Crystal record: Gd2Ni3GeSi (P21/c)

The starting structure is that of La2Ni3Si2 (P21/c), with La replaced by Gd, and the Si on one of its sites replaced by Ge.

Method
VASP relaxed the atoms and the lattice in PBE+U, with PBE PAW potentials (Si, Ni_pv, Ge_d, Gd), a 520 eV cutoff, Gaussian smearing of 0.1 eV, U = 6 eV on Gd f and 4×5×2 k-points along the computed cell's own vectors. The spins are collinear and spin–orbit coupling is left out, so no moment has an orbital part. An atom's moment is the part within a sphere round it, so the atoms' moments needn't add up to the cell's.

Computing times, on virtual CPUs of a shared Intel Xeon server
Method | k-points | Work | Runs | Total CPU time
PBE+U (VASP) | 4×5×2 | 1 cell of 28 atoms, relaxed | 5 | 110 h
A total includes any relaxation, mostly from another method's geometry, and further runs for band edges, spin states, other properties or references, whose cells and meshes can differ.

The PBE+U formation energy is against the pure elements, each relaxed by the same method, and has no fitted corrections. In a test on known compounds, such values lay typically 0.05 eV per atom from measured enthalpies, and over 0.18 in one case of ten. It doesn't show whether the crystal is stable against other compounds.

Structure
The crystal is monoclinic, P21/c (No. 14), with a = 6.728 Å, b = 6.101 Å, c = 12.118 Å, β = 90.6°. These and the sites are of the conventional cell, and the computed one has 28 atoms.

Element | Site | Position | Spin moment in PBE+U (μB)
Si | 4e | 0.3927, 0.3361, 0.1020 | −0.03
Ni | 4e | 0.1728, 0.0984, 0.0211 | −0.02
Ni | 4e | 0.1775, 0.1459, 0.2217 | −0.01
Ni | 4e | 0.1703, 0.5446, 0.1967 | −0.03
Ge | 4e | 0.0095, 0.3562, 0.3543 | −0.02
Gd | 4e | 0.5004, 0.3433, 0.3573 | 6.95
Gd | 4e | 0.8330, 0.3548, 0.0865 | 6.96

Results
Property | Method and value
Net spin moment of the 28-atom cell | PBE+U gives 58.48 μB
Formation energy | PBE+U gives −0.598 eV/atom
Volume | PBE+U gives 17.76 Å³ per atom

In PBE+U the state given has parallel spins, and no gap or one of under 0.1 eV. Its spins started with sizes of 1.5 μB on Ni and 7 μB on Gd. The crystal was first relaxed from a start with the spin of Gd opposed to those of the 3d metals, and one other pattern of signs was then tried at that geometry. That ended with much the same moments as the first. An order that wasn't tried may lie lower. The relaxation kept the symmetry of the atoms and their starting spins. Any distortions of under 0.02 Å were then averaged out.